Relaxed structures: Na

In pure Na, one Na atom in 32 was replaced by Zr or Bi. All runs used one cell of 32 atoms, in which the atoms and the lattice relaxed.

Na (Im-3m), relaxed in r2SCAN+SOC:
{"group": "Im-3m", "cell": {"a": 4.227}, "sites": [["Na", "2a", 0, 0, 0]]}

Zr substituting for Na in Na (Im-3m), 1 in 32, relaxed in r2SCAN:
{"group": "Fm-3m", "cell": {"a": 16.731}, "sites": [["Na", "4b", 0, 0, 0.5], ["Na", "8c", 0.25, 0.25, 0.25], ["Na", "24d", 0, 0.25, 0.25], ["Na", "24e", 0, 0, 0.2354], ["Na", "32f", 0.1219, 0.1219, 0.1219], ["Na", "32f", 0.1228, 0.1228, 0.3772], ["Zr", "4a", 0, 0, 0]]}

Zr substituting for Na in Na (Im-3m), 1 in 32, relaxed in PBEsol:
{"group": "Fm-3m", "cell": {"a": 16.525}, "sites": [["Na", "4b", 0, 0, 0.5], ["Na", "8c", 0.25, 0.25, 0.25], ["Na", "24d", 0, 0.25, 0.25], ["Na", "24e", 0, 0, 0.2347], ["Na", "32f", 0.1217, 0.1217, 0.1217], ["Na", "32f", 0.1228, 0.1228, 0.3772], ["Zr", "4a", 0, 0, 0]]}

Zr substituting for Na in Na (Im-3m), 1 in 32, relaxed in r2SCAN+SOC:
{"group": "Fm-3m", "cell": {"a": 16.728}, "sites": [["Na", "4b", 0, 0, 0.5], ["Na", "8c", 0.25, 0.25, 0.25], ["Na", "24d", 0, 0.25, 0.25], ["Na", "24e", 0, 0, 0.2355], ["Na", "32f", 0.122, 0.122, 0.122], ["Na", "32f", 0.123, 0.123, 0.377], ["Zr", "4a", 0, 0, 0]]}

Zr substituting for Na in Na (Im-3m), 1 in 32, relaxed in HSE06:
{"group": "Fm-3m", "cell": {"a": 16.731}, "sites": [["Na", "4b", 0, 0, 0.5], ["Na", "8c", 0.25, 0.25, 0.25], ["Na", "24d", 0, 0.25, 0.25], ["Na", "24e", 0, 0, 0.2329], ["Na", "32f", 0.1215, 0.1215, 0.1215], ["Na", "32f", 0.1227, 0.1227, 0.3773], ["Zr", "4a", 0, 0, 0]]}

Bi substituting for Na in Na (Im-3m), 1 in 32, relaxed in r2SCAN (doubtful):
{"group": "Fm-3m", "cell": {"a": 16.716}, "sites": [["Bi", "4a", 0, 0, 0], ["Na", "4b", 0, 0, 0.5], ["Na", "8c", 0.25, 0.25, 0.25], ["Na", "24d", 0, 0.25, 0.25], ["Na", "24e", 0, 0, 0.2502], ["Na", "32f", 0.1156, 0.1156, 0.1156], ["Na", "32f", 0.1259, 0.1259, 0.3741]]}

Bi substituting for Na in Na (Im-3m), 1 in 32, relaxed in PBEsol:
{"group": "Fm-3m", "cell": {"a": 16.522}, "sites": [["Bi", "4a", 0, 0, 0], ["Na", "4b", 0, 0, 0.5], ["Na", "8c", 0.25, 0.25, 0.25], ["Na", "24d", 0, 0.25, 0.25], ["Na", "24e", 0, 0, 0.2495], ["Na", "32f", 0.1169, 0.1169, 0.1169], ["Na", "32f", 0.1256, 0.1256, 0.3744]]}

Bi substituting for Na in Na (Im-3m), 1 in 32, relaxed in r2SCAN+SOC:
{"group": "Fm-3m", "cell": {"a": 16.726}, "sites": [["Bi", "4a", 0, 0, 0], ["Na", "4b", 0, 0, 0.5], ["Na", "8c", 0.25, 0.25, 0.25], ["Na", "24d", 0, 0.25, 0.25], ["Na", "24e", 0, 0, 0.2513], ["Na", "32f", 0.1157, 0.1157, 0.1157], ["Na", "32f", 0.1262, 0.1262, 0.3738]]}

Bi substituting for Na in Na (Im-3m), 1 in 32, relaxed in HSE06:
{"group": "Fm-3m", "cell": {"a": 16.716}, "sites": [["Bi", "4a", 0, 0, 0], ["Na", "4b", 0, 0, 0.5], ["Na", "8c", 0.25, 0.25, 0.25], ["Na", "24d", 0, 0.25, 0.25], ["Na", "24e", 0, 0, 0.2505], ["Na", "32f", 0.1159, 0.1159, 0.1159], ["Na", "32f", 0.126, 0.126, 0.374]]}
